Relaxed structures: KNa2P

Films of KNa2P with (010) faces were cut to different thicknesses. Each has the bulk's composition, and bare surfaces. Indices refer to the conventional cell of the ordered crystal (Pmmn). The in-plane lattice was held at the bulk's, and all atoms relaxed.

KNa2P (Pmmn), relaxed in PBEsol+D3(BJ)-ATM (our DFT code) (doubtful: it relaxed to a cell whose proportions differ from the given one's by over 8%):
{"group": "Pmmn", "origin": 2, "cell": {"a": 4.861, "b": 6.402, "c": 6.468}, "sites": [["K", "2a", 0.25, 0.25, 0.9181], ["Na", "4e", 0.25, 0.0196, 0.3705], ["P", "2b", 0.25, 0.75, 0.7261]]}

KNa2P (Pmmn), relaxed in r2SCAN+D3(BJ) (our DFT code):
{"group": "Pmmn", "origin": 2, "cell": {"a": 4.894, "b": 6.44, "c": 6.811}, "sites": [["K", "2a", 0.25, 0.25, 0.9303], ["Na", "4e", 0.25, 0.0227, 0.3793], ["P", "2b", 0.25, 0.75, 0.7178]]}

The (010) surface of KNa2P (Pmmn), 6.4 Å film, relaxed in HSE06 (our DFT code):
8
Lattice="7.0802 0 0 0 4.9233 0 0 0 19.1353" pbc="T T F"
Na 4.501 2.462 6.718
K 0.416 2.462 8.043
P 5.16 0 8.085
Na 2.673 0 9.431
Na 4.407 2.462 9.705
K 6.664 0 11.092
P 1.92 2.462 11.05
Na 2.579 0 12.417

The (010) surface of KNa2P (Pmmn), 6.4 Å film, relaxed in PBEsol (VASP):
8
Lattice="6.9917 0 0 0 4.9108 0 0 0 19.1353" pbc="T T F"
Na 4.414 2.455 6.74
K 0.415 2.455 8.035
P 5.126 0 8.108
Na 2.612 0 9.391
Na 4.379 2.455 9.744
P 1.865 2.455 11.027
K 6.576 0 11.1
Na 2.578 0 12.395

The (010) surface of KNa2P (Pmmn), 6.4 Å film, relaxed in r2SCAN (our DFT code):
8
Lattice="7.0253 0 0 0 4.9246 0 0 0 19.1353" pbc="T T F"
Na 4.47 2.462 6.694
K 0.438 2.462 8.025
P 5.12 0 8.082
Na 2.639 0 9.446
Na 4.387 2.462 9.689
K 6.587 0 11.11
P 1.905 2.462 11.053
Na 2.555 0 12.441

The (010) surface of KNa2P (Pmmn), 6.4 Å film, relaxed in PBEsol+D3(BJ)-ATM (our DFT code):
8
Lattice="6.4346 0 0 0 4.8631 0 0 0 19.1353" pbc="T T F"
Na 4.098 2.432 6.61
P 4.722 0 8.014
K 0.578 2.432 7.96
Na 2.316 0 9.502
Na 4.119 2.432 9.634
P 1.713 2.432 11.122
K 5.857 0 11.176
Na 2.337 0 12.525

The (010) surface of KNa2P (Pmmn), 6.4 Å film, relaxed in r2SCAN+D3(BJ) (our DFT code):
8
Lattice="6.807 0 0 0 4.8944 0 0 0 19.1353" pbc="T T F"
Na 4.337 2.447 6.64
P 4.957 0 8.042
K 0.501 2.447 7.994
Na 2.525 0 9.494
Na 4.282 2.447 9.642
K 6.306 0 11.141
P 1.85 2.447 11.094
Na 2.47 0 12.495

The (010) surface of KNa2P (Pmmn), 9.6 Å film, relaxed in HSE06 (our DFT code):
12
Lattice="7.0802 0 0 0 4.9233 0 0 0 22.3351" pbc="T T F"
Na 4.541 2.462 6.549
P 5.067 0 8.013
K 0.419 2.462 8.116
Na 4.31 2.462 9.465
Na 2.683 0 9.659
K 6.607 0 11.168
P 1.95 2.462 11.168
Na 2.683 0 12.677
Na 4.31 2.462 12.871
K 0.419 2.462 14.219
P 5.067 0 14.322
Na 4.541 2.462 15.786

The (010) surface of KNa2P (Pmmn), 9.6 Å film, relaxed in PBEsol (VASP):
12
Lattice="6.9917 0 0 0 4.9108 0 0 0 22.3351" pbc="T T F"
Na 4.461 2.455 6.561
P 5.03 0 8.034
K 0.428 2.455 8.115
Na 4.282 2.455 9.494
Na 2.627 0 9.646
K 6.512 0 11.168
P 1.897 2.455 11.168
Na 2.627 0 12.689
Na 4.282 2.455 12.841
K 0.428 2.455 14.22
P 5.03 0 14.301
Na 4.461 2.455 15.774

The (010) surface of KNa2P (Pmmn), 9.6 Å film, relaxed in r2SCAN (our DFT code):
12
Lattice="7.0253 0 0 0 4.9246 0 0 0 22.3351" pbc="T T F"
Na 4.499 2.462 6.53
P 5.025 0 8.008
K 0.436 2.462 8.087
Na 4.286 2.462 9.456
Na 2.649 0 9.656
K 6.543 0 11.168
P 1.933 2.462 11.168
Na 2.649 0 12.679
Na 4.286 2.462 12.879
K 0.436 2.462 14.248
P 5.025 0 14.327
Na 4.499 2.462 15.805

The (010) surface of KNa2P (Pmmn), 9.6 Å film, relaxed in PBEsol+D3(BJ)-ATM (our DFT code):
12
Lattice="6.4346 0 0 0 4.8631 0 0 0 22.3351" pbc="T T F"
Na 4.077 2.432 6.498
P 4.616 0 7.956
K 0.554 2.432 7.99
Na 4.024 2.432 9.469
Na 2.316 0 9.646
K 5.847 0 11.168
P 1.691 2.432 11.168
Na 2.316 0 12.689
Na 4.024 2.432 12.866
K 0.554 2.432 14.345
P 4.616 0 14.379
Na 4.077 2.432 15.837

The (010) surface of KNa2P (Pmmn), 9.6 Å film, relaxed in r2SCAN+D3(BJ) (our DFT code):
12
Lattice="6.807 0 0 0 4.8944 0 0 0 22.3351" pbc="T T F"
Na 4.34 2.447 6.507
P 4.862 0 7.977
K 0.487 2.447 8.037
Na 4.186 2.447 9.447
Na 2.53 0 9.657
K 6.287 0 11.168
P 1.856 2.447 11.168
Na 2.53 0 12.678
Na 4.186 2.447 12.888
K 0.487 2.447 14.298
P 4.862 0 14.358
Na 4.34 2.447 15.828

The (010) surface of KNa2P (Pmmn), 12.8 Å film, relaxed in HSE06 (our DFT code):
16
Lattice="7.0802 0 0 0 4.9233 0 0 0 25.5349" pbc="T T F"
Na 4.588 2.462 6.6
P 5.161 0 8.038
K 0.462 2.462 8.114
Na 2.709 0 9.519
Na 4.414 2.462 9.543
P 2.02 2.462 11.132
K 6.667 0 11.227
Na 2.802 0 12.473
Na 4.278 2.462 13.061
K 0.413 2.462 14.308
P 5.06 0 14.403
Na 2.666 0 15.991
Na 4.371 2.462 16.016
K 6.618 0 17.421
P 1.919 2.462 17.497
Na 2.492 0 18.935

The (010) surface of KNa2P (Pmmn), 12.8 Å film, relaxed in PBEsol (VASP):
16
Lattice="6.9917 0 0 0 4.9108 0 0 0 25.5349" pbc="T T F"
Na 4.504 2.455 6.631
P 5.128 0 8.074
K 0.466 2.455 8.119
Na 2.65 0 9.5
Na 4.387 2.455 9.594
P 1.966 2.455 11.135
K 6.572 0 11.238
Na 2.756 0 12.472
Na 4.236 2.455 13.063
K 0.42 2.455 14.297
P 5.026 0 14.399
Na 2.605 0 15.941
Na 4.342 2.455 16.035
K 6.525 0 17.416
P 1.864 2.455 17.461
Na 2.488 0 18.903

The (010) surface of KNa2P (Pmmn), 12.8 Å film, relaxed in r2SCAN (our DFT code):
16
Lattice="7.0253 0 0 0 4.9246 0 0 0 25.5349" pbc="T T F"
Na 4.549 2.462 6.571
P 5.12 0 8.025
K 0.482 2.462 8.078
Na 2.676 0 9.518
Na 4.391 2.462 9.524
P 2.005 2.462 11.127
K 6.603 0 11.22
Na 2.773 0 12.478
Na 4.253 2.462 13.057
K 0.423 2.462 14.315
P 5.021 0 14.408
Na 2.634 0 16.011
Na 4.35 2.462 16.017
K 6.543 0 17.457
P 1.905 2.462 17.509
Na 2.477 0 18.964

The (010) surface of KNa2P (Pmmn), 12.8 Å film, relaxed in PBEsol+D3(BJ)-ATM (our DFT code):
16
Lattice="6.4346 0 0 0 4.8631 0 0 0 25.5349" pbc="T T F"
Na 4.143 2.432 6.531
P 4.719 0 7.973
K 0.615 2.432 7.981
Na 4.127 2.432 9.518
Na 2.363 0 9.559
P 1.769 2.432 11.139
K 5.913 0 11.206
Na 2.431 0 12.548
Na 4.004 2.432 12.987
K 0.522 2.432 14.329
P 4.665 0 14.396
Na 2.307 0 16.017
Na 4.072 2.432 15.976
K 5.819 0 17.554
P 1.716 2.432 17.562
Na 2.292 0 19.004

The (010) surface of KNa2P (Pmmn), 12.8 Å film, relaxed in r2SCAN+D3(BJ) (our DFT code):
16
Lattice="6.807 0 0 0 4.8944 0 0 0 25.5349" pbc="T T F"
Na 4.397 2.447 6.54
P 4.957 0 7.991
K 0.538 2.447 8.027
Na 2.564 0 9.548
Na 4.288 2.447 9.5
P 1.928 2.447 11.133
K 6.347 0 11.211
Na 2.645 0 12.51
Na 4.162 2.447 13.025
K 0.46 2.447 14.324
P 4.879 0 14.402
Na 2.519 0 16.035
Na 4.243 2.447 15.987
K 6.269 0 17.508
P 1.85 2.447 17.543
Na 2.41 0 18.995

The (010) surface of KNa2P (Pmmn), 16.0 Å film, relaxed in HSE06 (our DFT code):
20
Lattice="7.0802 0 0 0 4.9233 0 0 0 28.7346" pbc="T T F"
Na 4.556 2.462 6.553
P 5.105 0 8.008
K 0.427 2.462 8.102
Na 4.35 2.462 9.48
Na 2.682 0 9.563
P 1.976 2.462 11.132
K 6.628 0 11.2
Na 2.713 0 12.544
Na 4.308 2.462 12.919
P 5.014 0 14.367
K 0.413 2.462 14.367
Na 4.308 2.462 15.816
Na 2.713 0 16.19
K 6.628 0 17.534
P 1.976 2.462 17.603
Na 2.682 0 19.172
Na 4.35 2.462 19.255
K 0.427 2.462 20.633
P 5.105 0 20.727
Na 4.556 2.462 22.181

The (010) surface of KNa2P (Pmmn), 16.0 Å film, relaxed in PBEsol (VASP):
20
Lattice="6.9917 0 0 0 4.9108 0 0 0 28.7346" pbc="T T F"
Na 4.477 2.455 6.579
P 5.07 0 8.042
K 0.436 2.455 8.111
Na 4.322 2.455 9.525
Na 2.626 0 9.557
P 1.922 2.455 11.141
K 6.531 0 11.211
Na 2.658 0 12.563
Na 4.273 2.455 12.911
P 4.976 0 14.367
K 0.424 2.455 14.367
Na 4.273 2.455 15.823
Na 2.658 0 16.172
K 6.531 0 17.524
P 1.922 2.455 17.593
Na 2.626 0 19.177
Na 4.322 2.455 19.209
K 0.436 2.455 20.623
P 5.07 0 20.693
Na 4.477 2.455 22.155

The (010) surface of KNa2P (Pmmn), 16.0 Å film, relaxed in r2SCAN (our DFT code):
20
Lattice="7.0253 0 0 0 4.9246 0 0 0 28.7346" pbc="T T F"
Na 4.517 2.462 6.523
P 5.065 0 7.993
K 0.447 2.462 8.062
Na 4.327 2.462 9.46
Na 2.649 0 9.554
P 1.959 2.462 11.121
K 6.563 0 11.187
Na 2.682 0 12.54
Na 4.28 2.462 12.916
P 4.973 0 14.367
K 0.42 2.462 14.367
Na 4.28 2.462 15.819
Na 2.682 0 16.195
K 6.563 0 17.548
P 1.959 2.462 17.613
Na 2.649 0 19.181
Na 4.327 2.462 19.275
P 5.065 0 20.742
K 0.447 2.462 20.672
Na 4.517 2.462 22.211

The (010) surface of KNa2P (Pmmn), 16.0 Å film, relaxed in PBEsol+D3(BJ)-ATM (our DFT code):
20
Lattice="6.4346 0 0 0 4.8631 0 0 0 28.7346" pbc="T T F"
Na 4.1 2.432 6.506
P 4.659 0 7.956
K 0.572 2.432 7.977
Na 4.064 2.432 9.483
Na 2.325 0 9.585
P 1.716 2.432 11.141
K 5.868 0 11.183
Na 2.353 0 12.592
Na 4.006 2.432 12.898
P 4.619 0 14.367
K 0.507 2.432 14.367
Na 4.006 2.432 15.836
Na 2.353 0 16.142
K 5.868 0 17.551
P 1.716 2.432 17.593
Na 2.325 0 19.15
Na 4.064 2.432 19.251
P 4.659 0 20.778
K 0.572 2.432 20.758
Na 4.1 2.432 22.229

The (010) surface of KNa2P (Pmmn), 16.0 Å film, relaxed in r2SCAN+D3(BJ) (our DFT code):
20
Lattice="6.807 0 0 0 4.8944 0 0 0 28.7346" pbc="T T F"
Na 4.359 2.447 6.504
P 4.901 0 7.966
K 0.499 2.447 8.016
Na 4.226 2.447 9.452
Na 2.533 0 9.574
P 1.88 2.447 11.13
K 6.307 0 11.183
Na 2.565 0 12.558
Na 4.177 2.447 12.913
P 4.837 0 14.367
K 0.453 2.447 14.367
Na 4.177 2.447 15.821
Na 2.565 0 16.177
K 6.307 0 17.551
P 1.88 2.447 17.605
Na 2.533 0 19.16
Na 4.226 2.447 19.282
K 0.499 2.447 20.719
P 4.901 0 20.768
Na 4.359 2.447 22.231
